Relaxed structures: RhSn

In RhSn, every Sn atom was replaced by Pb or Bi. Each began in the structure of RhSn, and the atoms and the lattice relaxed within its symmetry.

RhPb (P63/mmc), relaxed in PBE:
{"group": "P6_3/mmc", "cell": {"a": 4.104, "c": 5.829}, "sites": [["Pb", "2c", "1/3", "2/3", 0.25], ["Rh", "2a", 0, 0, 0]]}

RhPb (P63/mmc), held on the lattice of RhSn, relaxed in PBE:
{"group": "P6_3/mmc", "cell": {"a": 3.954, "c": 5.776}, "sites": [["Pb", "2c", "1/3", "2/3", 0.25], ["Rh", "2a", 0, 0, 0]]}
